Relaxed structures: SnHfSi2O7

The amount of B in SnHfSi2O7 was varied, by putting it in place of one Si atom in cells of 33 and 22 atoms. In each cell the atoms and the lattice relaxed.

SnHfSi2O7 (C2), relaxed in PBEsol:
{"group": "C2", "cell": {"a": 7.007, "b": 8.672, "c": 4.667, "beta": 100.57}, "sites": [["Hf", "2a", 0, 0.9998, 0], ["O", "2b", 0, 0.6235, 0.5], ["O", "4c", 0.1347, 0.1897, 0.2654], ["O", "4c", 0.1802, 0.8406, 0.2383], ["O", "4c", 0.2119, 0.0429, 0.7641], ["Si", "4c", 0.2114, 0.6801, 0.4265], ["Sn", "2a", 0, 0.3943, 0]]}

SnHfSi2O7 (C2), relaxed in r2SCAN0:
{"group": "C2", "cell": {"a": 6.984, "b": 8.629, "c": 4.634, "beta": 100.5}, "sites": [["Hf", "2a", 0, 0.9981, 0], ["O", "2b", 0, 0.6275, 0.5], ["O", "4c", 0.1379, 0.1923, 0.2612], ["O", "4c", 0.1824, 0.8385, 0.2371], ["O", "4c", 0.2057, 0.0435, 0.7534], ["Si", "4c", 0.2115, 0.6799, 0.4286], ["Sn", "2a", 0, 0.3901, 0]]}

B substituting for Si in SnHfSi2O7 (C2), 16.7% B, spin-polarized, relaxed in r2SCAN:
33
Lattice="4.303 4.2884 -4.5095 4.3277 -4.3475 -4.5419 -6.0318 0.0002 -4.4907" pbc="T T T"
O 1.168 1.51 -10.251
O 0.843 -1.463 -10.106
O 3.66 0.279 -10.041
Hf 1.777 -0.052 -8.996
Sn 4.969 -1.053 -8.897
O 6.754 0.276 -8.052
O 3.052 -1.438 -7.957
O -0.807 2.864 -7.981
O 0.159 0.333 -7.892
O 2.519 1.612 -7.857
O -1.105 -2.802 -7.788
B 2.872 -2.752 -7.16
Si -0.642 1.509 -7.114
Si 6.265 1.49 -7.081
O 1.414 -3.013 -7.009
O -2.135 0.933 -6.737
O 4.747 1.102 -6.613
Si -0.102 -2.763 -6.495
Si -3.636 1.516 -6.411
Si 3.184 1.532 -6.389
O 3.526 -2.709 -5.841
O 0.172 1.709 -5.697
O -0.211 -1.398 -5.578
O 2.474 0.308 -5.586
O -4.422 0.355 -5.605
O 3.101 2.924 -5.586
Hf 4.232 -4.328 -4.612
Sn 4.149 -1.027 -4.635
Hf 0.788 -0.032 -4.461
Sn -2.541 -0.841 -4.371
O 1.937 -1.404 -3.43
O -0.839 0.487 -3.401
O 1.599 1.676 -3.336

B substituting for Si in SnHfSi2O7 (C2), 16.7% B, spin-polarized, relaxed in PBEsol:
33
Lattice="4.2966 4.2945 -4.5202 4.3197 -4.3482 -4.549 -6.0115 0.001 -4.4897" pbc="T T T"
O 1.206 1.518 -10.265
O 0.823 -1.442 -10.112
O 3.667 0.276 -10.052
Hf 1.799 -0.045 -9.005
Sn 4.997 -1.049 -8.911
O 6.719 0.285 -8.077
O 3.034 -1.438 -7.97
O -0.791 2.883 -8.005
O 0.144 0.329 -7.94
O 2.517 1.599 -7.861
O -1.115 -2.81 -7.797
B 2.872 -2.752 -7.188
Si -0.622 1.521 -7.132
Si 6.255 1.507 -7.082
O 1.415 -3.043 -7.043
O -2.114 0.937 -6.729
O 4.744 1.109 -6.569
Si -0.097 -2.769 -6.505
Si -3.621 1.522 -6.405
Si 3.167 1.54 -6.38
O 3.531 -2.725 -5.866
O 0.214 1.703 -5.722
O -0.193 -1.394 -5.599
O -4.385 0.348 -5.576
O 2.485 0.3 -5.569
O 3.054 2.945 -5.579
Sn 4.192 -1.005 -4.653
Hf 4.211 -4.308 -4.627
Hf 0.788 -0.039 -4.471
Sn -2.566 -0.826 -4.37
O 1.913 -1.39 -3.417
O -0.837 0.494 -3.429
O 1.596 1.658 -3.337

B substituting for Si in SnHfSi2O7 (C2), 16.7% B, spin-polarized, relaxed in HSE06:
33
Lattice="4.3171 4.3041 -4.5226 4.3502 -4.373 -4.5563 -6.0301 0.0054 -4.4783" pbc="T T T"
O 1.167 1.49 -10.283
O 0.838 -1.439 -10.117
O 3.696 0.286 -10.02
Hf 1.774 -0.018 -9.01
Sn 4.934 -1.085 -8.879
O 6.785 0.28 -8.128
O 3.039 -1.462 -7.974
O -0.745 2.919 -7.968
O 0.145 0.37 -7.915
O -1.07 -2.829 -7.773
O 2.521 1.606 -7.849
B 2.892 -2.781 -7.183
Si 6.273 1.458 -7.129
Si -0.623 1.552 -7.117
O 1.444 -3.087 -7.015
O -2.123 1.007 -6.736
O 4.765 0.998 -6.679
Si -0.066 -2.795 -6.485
Si 3.228 1.505 -6.403
Si -3.63 1.558 -6.397
O 3.569 -2.728 -5.877
O 0.195 1.725 -5.699
O -0.14 -1.415 -5.599
O 2.503 0.314 -5.567
O -4.38 0.397 -5.562
O 3.241 2.902 -5.619
Hf 4.262 -4.342 -4.637
Sn 4.18 -1.049 -4.63
Hf 0.804 -0.035 -4.467
Sn -2.563 -0.812 -4.34
O 1.895 -1.427 -3.415
O -0.844 0.5 -3.428
O 1.592 1.68 -3.329

B substituting for Si in SnHfSi2O7 (C2), 16.7% B, spin-polarized, relaxed in r2SCAN0:
33
Lattice="4.2831 4.267 -4.4793 4.3054 -4.3242 -4.5122 -6.0088 -0.0018 -4.4672" pbc="T T T"
O 1.156 1.499 -10.186
O 0.845 -1.471 -10.047
O 3.643 0.278 -9.979
Hf 1.763 -0.061 -8.941
Sn 4.937 -1.054 -8.85
O 6.725 0.27 -7.992
O 3.062 -1.427 -7.908
O -0.827 2.833 -7.926
O 0.171 0.33 -7.821
O 2.509 1.612 -7.817
O -1.105 -2.782 -7.742
B 2.856 -2.728 -7.108
Si -0.649 1.49 -7.065
O 1.402 -2.95 -6.957
Si 6.243 1.482 -7.037
O -2.133 0.914 -6.696
O 4.725 1.125 -6.585
Si -0.112 -2.742 -6.452
Si -3.626 1.497 -6.379
Si 3.168 1.527 -6.354
O 3.5 -2.683 -5.793
O 0.154 1.704 -5.651
O -4.431 0.349 -5.599
O 2.454 0.306 -5.569
O 3.072 2.906 -5.552
O -0.246 -1.39 -5.524
Hf 4.21 -4.318 -4.576
Sn 4.113 -1.033 -4.608
Sn -2.493 -0.853 -4.357
Hf 0.787 -0.027 -4.428
O 1.956 -1.402 -3.425
O -0.84 0.482 -3.369
O 1.594 1.676 -3.324

B substituting for Si in SnHfSi2O7 (C2), 25% B, relaxed in r2SCAN:
22
Lattice="2.533 -4.4147 4.0946 2.5982 4.4771 4.1143 -6.8959 -0.0507 0.0435" pbc="T T T"
O -1.839 0.3 0.635
B -2.465 1.301 1.616
O -3.815 0.71 1.787
Si -2.002 -2.502 2.347
Si -5.214 1.235 2.448
O -1.692 1.316 2.857
O 1.882 2.729 3.091
O -4.896 -2.352 3.21
O -2.182 -1.299 3.371
O 0.998 0.217 3.463
Sn -0.923 3.603 3.909
Hf -0.982 0.036 4.217
Sn 2.104 -1.156 4.927
O -2.914 3.159 4.85
O 0.027 -1.735 5.122
O -0.302 2.017 5.109
O 3.133 -3.069 5.282
O -2.47 0.479 5.611
Si -3.119 1.967 5.933
O 2.179 1.844 6.1
O 0.071 0.546 7.062
Hf -1.818 0.056 7.893

B substituting for Si in SnHfSi2O7 (C2), 25% B, relaxed in PBEsol:
22
Lattice="2.5201 -4.4117 4.1031 2.5613 4.4591 4.1215 -6.8634 -0.0322 0.065" pbc="T T T"
O -1.846 0.312 0.659
B -2.449 1.31 1.643
O -3.782 0.753 1.891
Si -2.008 -2.49 2.37
Si -5.202 1.256 2.49
O -1.636 1.343 2.886
O 1.769 2.747 3.122
O -4.852 -2.339 3.22
O -2.191 -1.281 3.4
O 0.981 0.203 3.479
Sn -0.931 3.51 3.821
Hf -0.972 0.021 4.274
O -2.93 3.161 4.85
Sn 2.135 -1.131 4.9
O -0.346 1.997 5.129
O 0.027 -1.715 5.151
O 3.122 -3.073 5.283
O -2.508 0.462 5.622
Si -3.125 1.971 5.945
O 2.138 1.83 6.116
O 0.031 0.521 7.071
Hf -1.85 0.069 7.948

B substituting for Si in SnHfSi2O7 (C2), 25% B, relaxed in HSE06:
22
Lattice="2.5326 -4.4196 4.0922 2.6021 4.4869 4.1146 -6.9022 -0.0541 0.0444" pbc="T T T"
O -1.851 0.306 0.626
B -2.471 1.305 1.612
O -3.824 0.719 1.773
Si -1.996 -2.515 2.343
Si -5.221 1.24 2.45
O -1.703 1.307 2.846
O 1.884 2.74 3.081
O -4.909 -2.361 3.215
O -2.159 -1.31 3.359
O 1.007 0.229 3.472
Sn -0.921 3.634 3.948
Hf -0.987 0.048 4.2
Sn 2.082 -1.173 4.947
O -2.921 3.164 4.86
O 0.027 -1.739 5.122
O -0.299 2.027 5.109
O 3.128 -3.077 5.285
O -2.461 0.487 5.608
Si -3.119 1.966 5.934
O 2.187 1.828 6.091
O 0.075 0.546 7.06
Hf -1.819 0.06 7.889
